Trigonal VB3 from first principles

VB3 was derived from WB3 (R-3m) by replacing W by V.

The geometry is from r2SCAN (our DFT code, 500 eV cutoff) under symmetry constraints. Values from the hybrid HSE06 (our DFT code) and PBEsol (our DFT code) follow a separate relaxation.

Computing times, on virtual CPUs of a shared AMD EPYC server
Method | k-points | One run
r2SCAN (our DFT code) | 10×10×10 | 34 s on 1 CPU
PBEsol (our DFT code) | 10×10×10 | 15 s on 1 CPU
r2SCAN+SOC (our DFT code) | 10×10×10 | 50 s on 1 CPU
HSE06 (our DFT code) | 8×8×8 | 52 s on 2 CPUs
RPA@r2SCAN (VASP) | n/a | not given
PBEsol+DMFT (w2dynamics) | 14×14×14 | not given
One run is the wall time to compute the 8-atom cell from scratch, at fixed geometry with those k-points, plus any analysis of its bands, orbitals and charges, which differs between methods. The RPA's time for a cell covers about twenty starts of its program, on the primitive cell and several k-meshes, which count as one run. DMFT's k-points and times are for primitive cells, which can have fewer atoms, and one run covers its bands and all the iterations of its loop.

The resistivity is only the part that phonons cause in a perfect, ordered crystal, by the Boltzmann equation with harmonic phonons and no thermal expansion. In tests, half of 74 compounds measured 1.1 to 2 times r2SCAN's value, or 1.2 to 2.1 times PBEsol's, in part from their defects. A quarter measured more, carbides often several times as much, and a few about a third less than was computed. The mean over directions is the inverse of the mean conductivity, and is near a polycrystal's value. HSE06 tends to make a metal's bands too wide and its moments too large, so a GGA is often nearer to measurement.

The crystal is trigonal (R-3m). Its primitive cell in fractional coordinates:
a, b, c = 4.16, 4.16, 4.16 Å; α, β, γ = 76.99°, 76.99°, 76.99°
B 0.3347 0.6653 0
B 0.6653 0.3347 0
B 0 0.3347 0.6653
B 0 0.6653 0.3347
B 0.6653 0 0.3347
B 0.3347 0 0.6653
V 0.1663 0.1663 0.1663
V 0.8337 0.8337 0.8337

Property | r2SCAN | HSE06 | PBEsol
Formation energy (eV/atom) | −0.423 | −0.439 | −0.423
Volume per atom (Å³) | 8.39 | 8.20 | 8.23
Resistivity from phonons at 300 K (mean over directions), in μΩ cm | 36.1 | n/a | 23.2
Bulk modulus (GPa) | n/a | 255 | 248

It has no band gap in r2SCAN, and the states at the Fermi level are mainly V d and B p. It has none in HSE06 either. Dynamical mean-field theory (PBEsol+DMFT in w2dynamics; U = 4.9 eV and J = 0.64 eV on V d) describes the paramagnet at 600 K. Such results depend on U and J. The paramagnet is a Fermi liquid. It has a mass enhancement of 1.1 and no large unscreened d moment.

At 0 K, r2SCAN finds no imaginary vibration in a supercell of 216 atoms. The RPA's numerical error is about 5 meV per atom in a crystal with a clear gap and 15 in one without, or at times three times that, so it doesn't resolve smaller differences. In RPA@r2SCAN (VASP), at the r2SCAN geometry, this crystal's formation energy from the elements is −0.352 eV/atom.